Cs4MgCdPb2 (C2/m)

The starting structure is a calculated one from the Open Quantum Materials Database.

The geometry is from r2SCAN (VASP, 500 eV cutoff) under symmetry constraints. Single-point runs followed with the hybrid HSE06 (VASP). Values from PBEsol (VASP) and the machine-learned potential PET-MAD-S 1.6+D3(BJ) follow a separate relaxation.

Computing times, on virtual CPUs of a shared Intel Xeon server
Method | k-points | One run
r2SCAN (VASP) | 4×4×4 | not given
r2SCAN (GPAW) | 4×4×4 | 8.8 min on 8 CPUs
PBEsol (VASP) | 4×4×4 | not given
r2SCAN+rVV10 (VASP) | 4×4×4 | not given
PBEsol0 (VASP) | 2×2×2 | not given
HSE06 (VASP) | 2×2×2 | not given
PET-MAD-S 1.6+D3(BJ) | n/a | under 1 s on 1 CPU
One run is the wall time to compute the 8-atom cell from scratch, at fixed geometry with those k-points, plus any analysis of its bands, orbitals and charges, which differs between methods.

Spin-orbit coupling is left out of the properties listed below, though the crystal holds Pb.

The crystal is monoclinic (C2/m). Its primitive cell in POSCAR format:
Cs4MgCdPb2
1.0
4.5335 -6.1123 -0.0002
4.5335 6.1123 -0.0002
-0.0186 0 6.9809
Mg Cd Cs Pb
1 1 4 2
Direct
0 0 0
0 0 0.5
0.8111 0.4743 0.2533
0.1889 0.5257 0.7467
0.5257 0.1889 0.7467
0.4743 0.8111 0.2533
0.2471 0.2471 0.2476
0.7529 0.7529 0.7524

Band gap (eV): r2SCAN gives 0.45, HSE06 gives 0.54, PBEsol gives 0.21
Formation energy (eV/atom): r2SCAN gives −0.272, PBEsol gives −0.164, PET-MAD-S 1.6+D3(BJ) gives −0.244
Volume per atom (Å³): r2SCAN gives 48.36, PBEsol gives 45.84, PET-MAD-S 1.6+D3(BJ) gives 47.94
Bulk modulus (GPa): r2SCAN gives 11, PBEsol gives 11, PET-MAD-S 1.6+D3(BJ) gives 9
Harmonic-mean electron mass (m_e): r2SCAN gives 0.559
Shear modulus (GPa): r2SCAN gives 5, PBEsol gives 5, PET-MAD-S 1.6+D3(BJ) gives 5

In r2SCAN the gap is direct; the valence edge is mainly Pb p. The hybrid PBEsol0 in the program VASP disagrees on the band gap, giving 1.02 eV.

At 0 K, PBEsol finds no imaginary vibration at the zone centre.